Relaxed structures: ZrCoSi2

In ZrCoSi2, one Zr atom in 8 (14-fold site) was replaced by V, Nb or Hf. All runs used one cell of 32 atoms, in which the atoms and the lattice relaxed.

ZrCoSi2 (Immm), relaxed in r2SCAN:
{"group": "Immm", "cell": {"a": 3.859, "b": 8.101, "c": 14.89}, "sites": [["Co", "8l", 0, 0.2511, 0.1458], ["Si", "4i", 0, 0, 0.077], ["Si", "4j", 0, 0.5, 0.0817], ["Si", "8l", 0, 0.1639, 0.2994], ["Zr", "4h", 0, 0.2666, 0.5], ["Zr", "4j", 0, 0.5, 0.2946]]}

ZrCoSi2 (started in Immm), relaxed in PBEsol (doubtful: it relaxed to a cell whose proportions differ from the given one's by over 8%):
{"group": "C2/m", "cell": {"a": 15.294, "b": 8.062, "c": 3.847, "beta": 104.56}, "sites": [["Co", "8j", 0.1462, 0.2497, 0.6462], ["Si", "4i", 0.0771, 0, 0.5771], ["Si", "4i", 0.0823, 0.5, 0.5824], ["Si", "8j", 0.1996, 0.3379, 0.1996], ["Zr", "4g", 0, 0.2353, 0], ["Zr", "4i", 0.2051, 0, 0.2051]]}

ZrCoSi2 (started in Immm), relaxed in HSE06:
{"group": "C2/m", "cell": {"a": 15.274, "b": 8.069, "c": 3.85, "beta": 104.59}, "sites": [["Co", "8j", 0.1466, 0.2511, 0.6465], ["Si", "4i", 0.0775, 0, 0.5773], ["Si", "4i", 0.0827, 0.5, 0.5825], ["Si", "8j", 0.1995, 0.3372, 0.1994], ["Zr", "4g", 0, 0.232, 0], ["Zr", "4i", 0.2058, 0, 0.2057]]}

V substituting for Zr (14-fold site) in ZrCoSi2 (Immm), 1 in 8, spin-polarized, relaxed in r2SCAN:
32
Lattice="-7.7289 0 0.0006 0 -8.1169 0 1.9317 4.0584 7.3899" pbc="T T T"
V 0 -6.558 0
Zr -3.864 -6.231 0
Zr 0 -1.873 0
Zr -3.864 -1.809 0
Si -5.799 0.009 1.141
Si -1.93 0.01 1.144
Si -1.947 -4.051 1.219
Si -5.786 -4.045 1.214
Co -5.801 -6.077 2.138
Co -1.93 -6.081 2.156
Co -5.803 -2.022 2.163
Co -1.928 -2.024 2.164
Si 0.005 -5.369 2.906
Si -3.867 -2.733 2.93
Si -3.871 -5.391 2.951
Si 0.001 -2.711 2.966
Zr 0.002 0.02 3.038
Zr -3.867 -0.002 3.051
Zr -1.93 -4.061 4.34
Zr -5.799 -4.038 4.352
Si -1.927 -1.332 4.44
Si -5.798 1.347 4.425
Si -5.802 -1.31 4.485
Si -1.93 1.325 4.46
Co -3.868 -2.023 5.235
Co -3.87 2.034 5.226
Co 0.006 2.037 5.228
Co 0.003 -2.018 5.253
Si -3.867 -4.048 6.246
Si 0.002 -4.049 6.25
Si -3.85 0.008 6.171
Si -0.011 0.013 6.177

V substituting for Zr (14-fold site) in ZrCoSi2 (Immm), 1 in 8, spin-polarized, relaxed in PBEsol (doubtful: it relaxed to a cell whose proportions differ from the given one's by over 8%):
32
Lattice="-7.6951 0 0.0002 0 -8.0804 0 1.9236 4.0402 7.343" pbc="T T T"
V 0 -6.633 0
Zr -3.848 -6.178 0
Zr -3.848 -1.841 0
Zr 0 -1.824 0
Si -5.777 0.011 1.134
Si -1.918 0.011 1.139
Si -5.739 -4.024 1.212
Si -1.958 -4.028 1.216
Co -5.781 -6.058 2.12
Co -1.914 -6.061 2.135
Co -5.777 -2.001 2.15
Co -1.919 -2.003 2.155
Si -3.852 -5.351 2.913
Si 0.004 -5.331 2.876
Si -3.85 -2.725 2.912
Si 0.002 -2.708 2.935
Zr -3.852 0.003 3.023
Zr 0.003 0.02 3.016
Zr -5.775 -4.02 4.327
Zr -1.92 -4.037 4.32
Si -1.92 -1.31 4.43
Si -5.774 1.332 4.408
Si -1.921 1.315 4.431
Si -5.775 -1.29 4.467
Co -3.857 -2.021 5.208
Co 0.01 -2.018 5.223
Co -3.853 2.037 5.188
Co 0.006 2.039 5.193
Si -3.814 0.012 6.127
Si -0.033 0.016 6.131
Si -3.853 -4.029 6.204
Si 0.005 -4.029 6.209

V substituting for Zr (14-fold site) in ZrCoSi2 (Immm), 1 in 8, spin-polarized, relaxed in HSE06:
32
Lattice="-7.7213 0 0.0004 0 -8.0891 0 1.9299 4.0445 7.3349" pbc="T T T"
V 0 -6.414 0
Zr -3.861 -6.227 0
Zr 0 -1.886 0
Zr -3.861 -1.786 0
Si -5.789 0.006 1.143
Si -1.934 0.008 1.145
Si -5.788 -4.035 1.223
Si -1.94 -4.041 1.223
Co -5.789 -6.057 2.14
Co -1.934 -6.062 2.155
Co -5.795 -2.018 2.161
Co -1.926 -2.021 2.156
Si -3.867 -5.369 2.92
Si 0.004 -5.347 2.862
Si -3.862 -2.736 2.887
Si 0.001 -2.715 2.926
Zr -3.863 -0.009 3.037
Zr 0.002 0.018 3.019
Zr -1.928 -4.053 4.298
Zr -5.793 -4.026 4.317
Si -1.924 -1.325 4.416
Si -5.792 1.329 4.41
Si -1.93 1.309 4.448
Si -5.796 -1.303 4.473
Co -3.857 -2.018 5.181
Co -0.002 -2.013 5.195
Co -3.866 2.023 5.179
Co 0.004 2.026 5.175
Si -3.852 0.004 6.112
Si -0.003 0.01 6.112
Si -3.858 -4.037 6.191
Si -0.003 -4.038 6.192

Nb substituting for Zr (14-fold site) in ZrCoSi2 (Immm), 1 in 8, relaxed in r2SCAN:
32
Lattice="-7.7099 0 -0.0012 0 -8.0895 0 1.9286 4.0447 7.4189" pbc="T T T"
Nb 0 -6.422 0
Zr -3.855 -6.193 -0.001
Zr -3.855 -1.87 -0.001
Zr 0 -1.857 0
Si -5.788 0.012 1.141
Si -1.922 0.013 1.143
Si -1.929 -4.05 1.212
Si -5.777 -4.049 1.21
Co -5.788 -6.059 2.16
Co -1.92 -6.059 2.166
Co -5.789 -2.022 2.157
Co -1.919 -2.023 2.159
Si 0.003 -5.355 2.949
Si -3.856 -5.366 2.967
Si -3.855 -2.717 2.959
Si 0.002 -2.71 2.974
Zr -3.855 0.005 3.051
Zr 0 0.012 3.05
Zr -5.782 -4.032 4.367
Zr -1.926 -4.039 4.367
Si -5.783 1.335 4.443
Si -5.784 -1.31 4.469
Si -1.926 -1.321 4.451
Si -1.926 1.328 4.459
Co -3.861 -2.014 5.251
Co 0.007 -2.014 5.258
Co -3.863 2.022 5.259
Co 0.008 2.023 5.261
Si -3.852 -0.006 6.206
Si -0.004 -0.004 6.207
Si -3.86 -4.032 6.275
Si 0.006 -4.033 6.276

Nb substituting for Zr (14-fold site) in ZrCoSi2 (Immm), 1 in 8, relaxed in PBEsol (doubtful: it relaxed to a cell whose proportions differ from the given one's by over 8%):
32
Lattice="-7.6864 0 -0.0009 0 -8.0495 0 1.9224 4.0248 7.3745" pbc="T T T"
Nb 0 -6.362 0
Zr -3.843 -6.146 0
Zr -3.843 -1.881 0
Zr 0 -1.853 0
Si -5.771 0.01 1.137
Si -1.915 0.012 1.138
Si -5.757 -4.029 1.213
Si -1.927 -4.03 1.213
Co -5.77 -6.04 2.152
Co -1.915 -6.039 2.157
Co -5.771 -2.003 2.151
Co -1.914 -2.003 2.151
Si -3.843 -5.326 2.936
Si 0.002 -5.316 2.915
Si -3.843 -2.717 2.931
Si 0.001 -2.71 2.944
Zr -3.844 0.005 3.026
Zr 0.001 0.012 3.028
Zr -5.765 -4.013 4.346
Zr -1.92 -4.02 4.347
Si -1.921 -1.301 4.438
Si -5.765 1.314 4.43
Si -1.921 1.308 4.443
Si -5.766 -1.292 4.459
Co -3.849 -2.015 5.217
Co 0.006 -2.015 5.221
Co -3.85 2.021 5.223
Co 0.007 2.022 5.223
Si -3.849 -4.013 6.235
Si 0.007 -4.014 6.236
Si -3.837 -0.005 6.161
Si -0.007 -0.004 6.16

Nb substituting for Zr (14-fold site) in ZrCoSi2 (Immm), 1 in 8, relaxed in HSE06:
32
Lattice="-7.6842 0 -0.0019 0 -8.0537 0 1.9229 4.0269 7.3696" pbc="T T T"
Nb 0 -6.389 0
Zr -3.842 -6.176 -0.001
Zr -3.842 -1.854 -0.001
Zr 0 -1.839 0
Si -5.768 0.016 1.141
Si -1.916 0.016 1.142
Si -5.756 -4.034 1.216
Si -1.921 -4.036 1.215
Co -5.77 -2.014 2.149
Co -5.767 -6.032 2.158
Co -1.914 -6.031 2.162
Co -1.91 -2.016 2.15
Si -3.842 -5.337 2.936
Si 0.003 -5.325 2.913
Si -3.841 -2.711 2.926
Si 0.003 -2.705 2.94
Zr -3.842 0.004 3.035
Zr 0 0.013 3.035
Zr -5.762 -4.014 4.332
Zr -1.919 -4.023 4.333
Si -1.92 -1.31 4.432
Si -5.764 1.322 4.427
Si -1.92 1.316 4.442
Si -5.764 -1.299 4.455
Co -3.848 -2.005 5.205
Co 0.006 -2.006 5.21
Co -3.851 2.011 5.218
Co 0.009 2.013 5.219
Si -3.846 -4.011 6.226
Si 0.006 -4.011 6.227
Si -3.841 -0.009 6.153
Si -0.005 -0.007 6.152

Hf substituting for Zr (14-fold site) in ZrCoSi2 (Immm), 1 in 8, relaxed in r2SCAN:
32
Lattice="-7.7106 0 0 0 -8.0993 0 1.9276 4.0496 7.4382" pbc="T T T"
Zr -3.855 -6.207 0
Hf 0 -6.218 0
Zr -3.855 -1.89 0
Zr 0 -1.887 0
Si -5.787 0 1.143
Si -1.924 0 1.144
Si -5.79 -4.048 1.211
Si -1.922 -4.048 1.214
Co -5.789 -6.065 2.158
Co -1.922 -6.066 2.16
Co -5.784 -2.033 2.17
Co -1.927 -2.033 2.174
Si -3.856 -5.378 2.977
Si 0 -5.378 2.982
Si -3.856 -2.723 2.984
Si 0.001 -2.721 2.988
Zr -3.855 -0.001 3.055
Zr 0 -0.001 3.056
Zr -5.783 -4.05 4.383
Zr -1.928 -4.051 4.383
Si -5.784 1.328 4.45
Si -5.783 -1.328 4.456
Si -1.927 -1.329 4.461
Si -1.927 1.326 4.454
Co -3.861 -2.016 5.278
Co 0.006 -2.015 5.281
Co -3.856 2.017 5.264
Co 0.001 2.016 5.268
Si -3.861 0.002 6.224
Si 0.007 0.002 6.227
Si -3.859 -4.05 6.294
Si 0.004 -4.049 6.295

Hf substituting for Zr (14-fold site) in ZrCoSi2 (Immm), 1 in 8, relaxed in PBEsol (doubtful: it relaxed to a cell whose proportions differ from the given one's by over 8%):
32
Lattice="-7.6876 0 0.0004 0 -8.0618 0 1.9215 4.0309 7.3942" pbc="T T T"
Zr -3.844 -6.166 0
Hf 0 -6.174 0
Zr -3.844 -1.895 0
Zr 0 -1.893 0
Si -5.768 -0.001 1.14
Si -1.919 -0.002 1.14
Si -5.771 -4.028 1.213
Si -1.918 -4.028 1.217
Co -5.773 -6.047 2.149
Co -1.916 -6.048 2.152
Co -5.767 -2.013 2.163
Co -1.922 -2.013 2.168
Si -3.844 -5.339 2.944
Si 0 -5.339 2.951
Si -3.845 -2.725 2.952
Si 0 -2.723 2.957
Zr -3.844 -0.001 3.033
Zr 0 -0.001 3.033
Zr -5.766 -4.032 4.361
Zr -1.922 -4.032 4.361
Si -5.766 -1.308 4.443
Si -5.767 1.308 4.438
Si -1.921 1.306 4.443
Si -1.922 -1.308 4.451
Co -3.85 -2.017 5.243
Co 0.006 -2.016 5.245
Co -3.844 2.018 5.227
Co 0 2.018 5.232
Si -3.848 0.003 6.178
Si 0.005 0.003 6.182
Si -3.847 -4.033 6.254
Si 0.002 -4.032 6.255

Hf substituting for Zr (14-fold site) in ZrCoSi2 (Immm), 1 in 8, relaxed in HSE06:
32
Lattice="-7.6921 0 0.0001 0 -8.0691 0 1.9229 4.0346 7.386" pbc="T T T"
Zr -3.846 -6.195 0
Hf 0 -6.203 0
Zr -3.846 -1.872 0
Zr 0 -1.868 0
Si -5.77 -0.001 1.144
Si -1.921 -0.002 1.145
Si -5.772 -4.032 1.218
Si -1.921 -4.031 1.221
Co -5.774 -6.042 2.154
Co -1.917 -6.043 2.156
Co -5.769 -2.026 2.166
Co -1.923 -2.025 2.17
Si -3.846 -5.35 2.942
Si 0.001 -5.35 2.948
Si -3.846 -2.722 2.948
Si 0.001 -2.72 2.952
Zr -3.846 -0.001 3.039
Zr 0 -0.001 3.038
Zr -5.769 -4.036 4.348
Zr -1.923 -4.036 4.347
Si -5.77 -1.315 4.439
Si -1.923 -1.315 4.444
Si -5.77 1.315 4.435
Si -1.923 1.313 4.438
Co -3.852 -2.009 5.23
Co 0.005 -2.007 5.233
Co -3.846 2.009 5.216
Co 0 2.009 5.22
Si -3.848 -4.036 6.241
Si 0.001 -4.036 6.242
Si -3.849 0.003 6.165
Si 0.003 0.003 6.168
